Relaxed structures: Cd2STe

In Cd2STe, every Cd atom was replaced by Mg or Zn. Each began in the structure of Cd2STe, and the atoms and the lattice relaxed within its symmetry.

Cd2STe (R3m), relaxed in HSE06:
{"group": "R3m", "cell": {"a": 4.396, "c": 43.256}, "sites": [["Cd", "3a", 0, 0, 0.25], ["Cd", "3a", 0, 0, 0.5084], ["Cd", "3a", 0, 0, 0.7504], ["Cd", "3a", 0, 0, 0.9921], ["S", "3a", 0, 0, 0.309], ["S", "3a", 0, 0, 0.5671], ["Te", "3a", 0, 0, 0.0576], ["Te", "3a", 0, 0, 0.8155]]}

Mg2STe (R3m), relaxed in HSE06:
{"group": "R3m", "cell": {"a": 4.272, "c": 42.286}, "sites": [["Mg", "3a", 0, 0, 0.0093], ["Mg", "3a", 0, 0, 0.2497], ["Mg", "3a", 0, 0, 0.4901], ["Mg", "3a", 0, 0, 0.7496], ["S", "3a", 0, 0, 0.4323], ["S", "3a", 0, 0, 0.6918], ["Te", "3a", 0, 0, 0.1839], ["Te", "3a", 0, 0, 0.9433]]}

Mg2STe (R3m), relaxed in PBEsol:
{"group": "R3m", "cell": {"a": 4.257, "c": 42.161}, "sites": [["Mg", "3a", 0, 0, 0.0095], ["Mg", "3a", 0, 0, 0.2497], ["Mg", "3a", 0, 0, 0.4899], ["Mg", "3a", 0, 0, 0.7497], ["S", "3a", 0, 0, 0.4319], ["S", "3a", 0, 0, 0.6917], ["Te", "3a", 0, 0, 0.1839], ["Te", "3a", 0, 0, 0.9436]]}

Zn2STe (R3m), relaxed in HSE06:
{"group": "R3m", "cell": {"a": 4.098, "c": 40.157}, "sites": [["S", "3a", 0, 0, 0.4332], ["S", "3a", 0, 0, 0.6914], ["Te", "3a", 0, 0, 0.1841], ["Te", "3a", 0, 0, 0.9421], ["Zn", "3a", 0, 0, 0.0082], ["Zn", "3a", 0, 0, 0.2496], ["Zn", "3a", 0, 0, 0.4914], ["Zn", "3a", 0, 0, 0.75]]}
